Relaxed structures: SiO2

A uniaxial stress strained SiO2 along [100]. Positive strain is tensile. The atoms and the rest of the lattice relaxed, so that the only stress is the imposed one.

SiO2 (C2221), -0.75% uniaxial strain along [100], relaxed in PBE (Quantum ESPRESSO):
{"group": "C222_1", "cell": {"a": 4.996, "b": 8.9, "c": 8.368}, "sites": [["O", "4a", 0.1774, 0.5, 0.5], ["O", "4b", 0, 0.3452, 0.25], ["O", "8c", 0.1775, 0.2834, 0.9566], ["Si", "8c", 0.0785, 0.3361, 0.4371]]}

SiO2 (C2221), +0.75% uniaxial strain along [100], relaxed in PBE (Quantum ESPRESSO):
{"group": "C222_1", "cell": {"a": 5.071, "b": 8.906, "c": 8.395}, "sites": [["O", "4a", 0.1626, 0.5, 0.5], ["O", "4b", 0, 0.3423, 0.25], ["O", "8c", 0.1838, 0.281, 0.9603], ["Si", "8c", 0.0716, 0.3351, 0.4375]]}

SiO2 (C2221), +1.5% uniaxial strain along [100], relaxed in PBE (Quantum ESPRESSO) (doubtful):
{"group": "C222_1", "cell": {"a": 5.109, "b": 8.902, "c": 8.422}, "sites": [["O", "4a", 0.1537, 0.5, 0.5], ["O", "4b", 0, 0.341, 0.25], ["O", "8c", 0.1906, 0.2807, 0.9633], ["Si", "8c", 0.0661, 0.3346, 0.4376]]}

SiO2 (C2221), +1.5% uniaxial strain along [100], other dimensions held, relaxed in PBE (Quantum ESPRESSO):
{"group": "C222_1", "cell": {"a": 5.109, "b": 8.899, "c": 8.383}, "sites": [["O", "4a", 0.1579, 0.5, 0.5], ["O", "4b", 0, 0.3411, 0.25], ["O", "8c", 0.1854, 0.2801, 0.9613], ["Si", "8c", 0.0697, 0.3346, 0.4378]]}
